Relaxed structures: Cd5SSe2Te2

A uniaxial stress strained Cd5SSe2Te2 along [0001]. Positive strain is tensile. Indices refer to the conventional cell of the ordered crystal (R3m). The atoms and the rest of the lattice relaxed, so that the only stress is the imposed one.

Cd5SSe2Te2 (R3m), -1% uniaxial strain along [0001], relaxed in PBE (VASP):
{"group": "R3m", "cell": {"a": 4.479, "c": 54.194}, "sites": [["Cd", "3a", 0, 0, 0.1957], ["Cd", "3a", 0, 0, 0.4052], ["Cd", "3a", 0, 0, 0.6016], ["Cd", "3a", 0, 0, 0.7979], ["Cd", "3a", 0, 0, 0.9993], ["S", "3a", 0, 0, 0.4524], ["Se", "3a", 0, 0, 0.6508], ["Se", "3a", 0, 0, 0.8473], ["Te", "3a", 0, 0, 0.0518], ["Te", "3a", 0, 0, 0.2482]]}

Cd5SSe2Te2 (R3m), -0.5% uniaxial strain along [0001], relaxed in PBE (VASP):
{"group": "R3m", "cell": {"a": 4.472, "c": 54.468}, "sites": [["Cd", "3a", 0, 0, 0.0007], ["Cd", "3a", 0, 0, 0.202], ["Cd", "3a", 0, 0, 0.3984], ["Cd", "3a", 0, 0, 0.5948], ["Cd", "3a", 0, 0, 0.8042], ["S", "3a", 0, 0, 0.5477], ["Se", "3a", 0, 0, 0.1528], ["Se", "3a", 0, 0, 0.3493], ["Te", "3a", 0, 0, 0.7518], ["Te", "3a", 0, 0, 0.9483]]}

Cd5SSe2Te2 (R3m), +0.5% uniaxial strain along [0001], relaxed in PBE (VASP):
{"group": "R3m", "cell": {"a": 4.459, "c": 55.015}, "sites": [["Cd", "3a", 0, 0, 0.196], ["Cd", "3a", 0, 0, 0.4054], ["Cd", "3a", 0, 0, 0.6018], ["Cd", "3a", 0, 0, 0.7981], ["Cd", "3a", 0, 0, 0.9995], ["S", "3a", 0, 0, 0.452], ["Se", "3a", 0, 0, 0.6505], ["Se", "3a", 0, 0, 0.8471], ["Te", "3a", 0, 0, 0.0515], ["Te", "3a", 0, 0, 0.248]]}

Cd5SSe2Te2 (R3m), +1% uniaxial strain along [0001], relaxed in PBE (VASP):
{"group": "R3m", "cell": {"a": 4.453, "c": 55.289}, "sites": [["Cd", "3a", 0, 0, 0.0004], ["Cd", "3a", 0, 0, 0.2018], ["Cd", "3a", 0, 0, 0.3981], ["Cd", "3a", 0, 0, 0.5946], ["Cd", "3a", 0, 0, 0.8039], ["S", "3a", 0, 0, 0.5481], ["Se", "3a", 0, 0, 0.153], ["Se", "3a", 0, 0, 0.3496], ["Te", "3a", 0, 0, 0.752], ["Te", "3a", 0, 0, 0.9485]]}

Cd5SSe2Te2 (R3m), +1% uniaxial strain along [0001], other dimensions held, relaxed in PBE (VASP):
{"group": "R3m", "cell": {"a": 4.465, "c": 55.289}, "sites": [["Cd", "3a", 0, 0, 0.1961], ["Cd", "3a", 0, 0, 0.4054], ["Cd", "3a", 0, 0, 0.6018], ["Cd", "3a", 0, 0, 0.7982], ["Cd", "3a", 0, 0, 0.9996], ["S", "3a", 0, 0, 0.4519], ["Se", "3a", 0, 0, 0.6505], ["Se", "3a", 0, 0, 0.847], ["Te", "3a", 0, 0, 0.0515], ["Te", "3a", 0, 0, 0.248]]}
